Relaxed structures: GaAl2P3

In GaAl2P3, every Ga atom was replaced by B or In. Each began in the structure of GaAl2P3, and the atoms and the lattice relaxed within its symmetry.

GaAl2P3 (Imm2), relaxed in PBEsol (VASP):
{"group": "Imm2", "cell": {"a": 3.863, "b": 11.586, "c": 5.459}, "sites": [["Al", "4d", 0, 0.3334, 0], ["Ga", "2a", 0, 0, 0.0002], ["P", "2b", 0, 0.5, 0.7491], ["P", "4d", 0, 0.1663, 0.7504]]}

GaAl2P3 (Imm2), relaxed in PBEsol+D3(BJ) (SIESTA):
{"group": "Imm2", "cell": {"a": 3.847, "b": 11.538, "c": 5.436}, "sites": [["Al", "4d", 0, 0.3333, 0], ["Ga", "2a", 0, 0, 0.0002], ["P", "2b", 0, 0.5, 0.7503], ["P", "4d", 0, 0.1666, 0.7498]]}

BAl2P3 (Imm2), relaxed in PBEsol (VASP):
{"group": "Imm2", "cell": {"a": 3.586, "b": 10.943, "c": 5.253}, "sites": [["Al", "4d", 0, 0.3374, 0.9976], ["B", "2a", 0, 0, 0.9949], ["P", "2b", 0, 0.5, 0.6993], ["P", "4d", 0, 0.1484, 0.7802]]}

BAl2P3 (Imm2), relaxed in PBEsol+D3(BJ) (SIESTA):
{"group": "Imm2", "cell": {"a": 3.568, "b": 10.909, "c": 5.234}, "sites": [["Al", "4d", 0, 0.3372, 0.9969], ["B", "2a", 0, 0, 0.9966], ["P", "2b", 0, 0.5, 0.7004], ["P", "4d", 0, 0.1487, 0.7796]]}

InAl2P3 (Imm2), relaxed in PBEsol (VASP):
{"group": "Imm2", "cell": {"a": 3.958, "b": 11.872, "c": 5.601}, "sites": [["Al", "4d", 0, 0.3311, 0.9999], ["In", "2a", 0, 0, 0.0009], ["P", "2b", 0, 0.5, 0.2224], ["P", "4d", 0, 0.1751, 0.2634]]}

InAl2P3 (Imm2), relaxed in PBEsol+D3(BJ) (SIESTA):
{"group": "Imm2", "cell": {"a": 3.941, "b": 11.821, "c": 5.577}, "sites": [["Al", "4d", 0, 0.331, 0.9996], ["In", "2a", 0, 0, 0.0014], ["P", "2b", 0, 0.5, 0.2216], ["P", "4d", 0, 0.1754, 0.2639]]}

InAl2P3 (Imm2), held on the lattice of GaAl2P3, relaxed in PBEsol (VASP):
{"group": "Imm2", "cell": {"a": 3.863, "b": 11.586, "c": 5.459}, "sites": [["Al", "4d", 0, 0.3311, 0.0007], ["In", "2a", 0, 0, 0.9979], ["P", "2b", 0, 0.5, 0.7783], ["P", "4d", 0, 0.1754, 0.7362]]}

InAl2P3 (Imm2), held on the lattice of GaAl2P3, relaxed in PBEsol+D3(BJ) (SIESTA):
{"group": "Imm2", "cell": {"a": 3.847, "b": 11.538, "c": 5.436}, "sites": [["Al", "4d", 0, 0.331, 0.0011], ["In", "2a", 0, 0, 0.9973], ["P", "2b", 0, 0.5, 0.7791], ["P", "4d", 0, 0.1757, 0.7357]]}
